Relaxed structures: MnFe2

Biaxial strain was applied to MnFe2 in the (010) plane. Positive strain is tensile. Indices refer to the conventional cell of the ordered crystal (Fmmm). On the cubic axes of the simpler crystal in which Mn and Fe aren't told apart, (010) is of the type {110}. The atoms and the rest of the lattice relaxed, so that the only stress is the imposed one.

MnFe2 (Fmmm), -1.6% biaxial strain in the (010) plane, spin-polarized, relaxed in PBE (VASP):
{"group": "Fmmm", "cell": {"a": 2.752, "b": 4.032, "c": 11.878}, "sites": [["Fe", "8i", 0, 0, 0.1661], ["Mn", "4b", 0, 0, 0.5]]}

MnFe2 (Fmmm), -0.8% biaxial strain in the (010) plane, spin-polarized, relaxed in PBE (VASP):
{"group": "Fmmm", "cell": {"a": 2.774, "b": 4.006, "c": 11.974}, "sites": [["Fe", "8i", 0, 0, 0.1661], ["Mn", "4b", 0, 0, 0.5]]}

MnFe2 (Fmmm), +0.8% biaxial strain in the (010) plane, spin-polarized, relaxed in PBE (VASP):
{"group": "Fmmm", "cell": {"a": 2.819, "b": 3.953, "c": 12.167}, "sites": [["Fe", "8i", 0, 0, 0.1659], ["Mn", "4b", 0, 0, 0.5]]}

MnFe2 (Fmmm), +1.6% biaxial strain in the (010) plane, spin-polarized, relaxed in PBE (VASP):
{"group": "Fmmm", "cell": {"a": 2.841, "b": 3.925, "c": 12.264}, "sites": [["Fe", "8i", 0, 0, 0.1659], ["Mn", "4b", 0, 0, 0.5]]}

MnFe2 (Fmmm), +1.6% biaxial strain in the (010) plane, other dimensions held, spin-polarized, relaxed in PBE (VASP):
{"group": "Fmmm", "cell": {"a": 2.841, "b": 3.98, "c": 12.264}, "sites": [["Fe", "8i", 0, 0, 0.1658], ["Mn", "4b", 0, 0, 0.5]]}
